Monoclinic RuPd3Ir2Si3 from first principles

RuPd3Ir2Si3 was derived from RuPd3Ni2Si3 (Amm2; itself made from PdNiSi by substitution) by replacing Ni by Ir, then rearranging the Ir and Ru atoms into a pattern of space group Cm.

Our DFT code relaxed the cell in r2SCAN, with our DFT code's soft PAW datasets, plane waves to 500 eV, Gaussian smearing of 0.1 eV. That geometry also served for the hybrid HSE06 (our DFT code). A copy was also relaxed with PBEsol (our DFT code).

Computing times, on virtual CPUs of a shared AMD EPYC server
Method | k-points | One run
r2SCAN (our DFT code) | 5×5×5 | 3.4 min on 1 CPU
r2SCAN (VASP) | 5×5×5 | not given
PBEsol (our DFT code) | 5×5×5 | 2.3 min on 1 CPU
TM (VASP) | 5×5×5 | not given
r2SCAN+SOC (our DFT code) | 5×5×5 | 2.7 min on 4 CPUs
HSE06 (our DFT code) | 5×5×5 | 2 min on 8 CPUs
HSE12s+SOC (our DFT code) | 5×5×5 | 13 min on 16 CPUs
One run is the wall time to compute the 18-atom cell from scratch, at fixed geometry with those k-points, plus any analysis of its bands, orbitals and charges, which differs between methods.

HSE06 tends to make a metal's bands too wide and its moments too large, so a GGA is often nearer to measurement. The density of states is a broadened average over interpolated bands, and can be 20% or more from the value at the Fermi level itself. The k-mesh alone can make changes of about 3% in the density of states, so its trend here is hardly resolved.

Property | r2SCAN | HSE06 | PBEsol
Formation energy (eV/atom) | −0.507 | n/a | −0.530
Volume per atom (Å³) | 14.09 | n/a | 13.87
Density of states within 0.4 eV of E_F (states/eV per atom) | 0.62 | 0.45 | 0.68

It has no band gap in r2SCAN, and the states at the Fermi level are mainly Ir d, Pd d and Ru d. It has none in HSE06 or HSE12s+SOC either.

At 0 K, the machine-learned potential PET-OMat-S finds a vibration that is very soft or unstable.

data_RuPd3Ir2Si3
_symmetry_space_group_name_H-M 'Cm'
_symmetry_Int_Tables_number 8
_cell_length_a 12.486
_cell_length_b 7.453
_cell_length_c 6.249
_cell_angle_alpha 90
_cell_angle_beta 119.29
_cell_angle_gamma 90
loop_
_atom_site_label
_atom_site_fract_x
_atom_site_fract_y
_atom_site_fract_z
Si1 0.1668 0 0.6674
Si2 0.6657 0 0.6739
Si3 0.8321 0 0.3388
Si4 0.334 0 0.3338
Si5 0.002 0.2477 0.0077
Ir1 0.1332 0 0.2667
Ir2 0.6323 0 0.2723
Ir3 0.8689 0 0.0074
Ru1 0.3708 0 0.9963
Ir4 0.9997 0 0.7393
Ru2 0.4968 0 0.7449
Pd1 0.3019 0.2482 0.6104
Pd2 0.194 0.2481 0.9772
Pd3 0.4865 0.2445 0.3914